InGaAl2S5O (P1)

This crystal was built from InGaAl2O6 (Cm; itself made from Ga2O3 by substitution) by replacing 83.3% of the O by S in an ordered pattern.

The geometry is from PBEsol (420 eV cutoff). Single-point runs followed with the hybrid HSE06.

Computing times, on virtual CPUs of a shared Intel Xeon (Granite Rapids) server
Method | k-points | One run
PBEsol | 4×4×4 | 3 min on 2 CPUs
r2SCAN | 4×4×4 | 3.7 min on 1 CPU
HSE06 | 2×2×2 | 6.7 min on 1 CPU
One run is the wall time to compute the 20-atom cell from scratch, at fixed geometry with those k-points, plus any analysis of its bands, orbitals and charges, which differs between methods.

The formation energy's elemental references include the S8 molecule.

Band gap (eV): PBEsol gives 1.28, HSE06 gives 2.50
Formation energy (eV/atom): PBEsol gives −0.985
Volume per atom (Å³): PBEsol gives 18.75

In PBEsol the gap is indirect; the valence edge is mainly S p.

At 0 K, the machine-learned potential MACE-MPA-0+D3(BJ) finds no imaginary vibration at the zone centre. Its PBEsol energy of mixing from InGaAl2O6 and InGaAl2S6 in the Cm structure is +112 meV/atom.

The crystal is triclinic (P1). Its primitive cell in POSCAR format:
InGaAl2S5O
1.0
0.0022 -7.3054 0.0077
-7.538 1.8286 -0.1251
1.5831 3.6594 -6.7884
S O Al Ga In
10 2 4 2 2
Direct
0.1315 0.011 0.7845
0.6635 0.0303 0.7955
0.3992 0.012 0.2927
0.9009 0.0146 0.2916
0.114 0.6375 0.4036
0.6068 0.6394 0.4008
0.3525 0.3357 0.5369
0.6372 0.3473 0.1058
0.3699 0.6408 0.9137
0.8658 0.6338 0.9178
0.8986 0.3515 0.6165
0.1299 0.3094 0.1011
0.9987 0.3171 0.2519
0.4148 0.3165 0.2555
0.0582 0.8392 0.1979
0.5595 0.8435 0.1945
0.4294 0.1762 0.789
0.9638 0.2209 0.8036
0.5147 0.6889 0.6786
0.991 0.6346 0.6685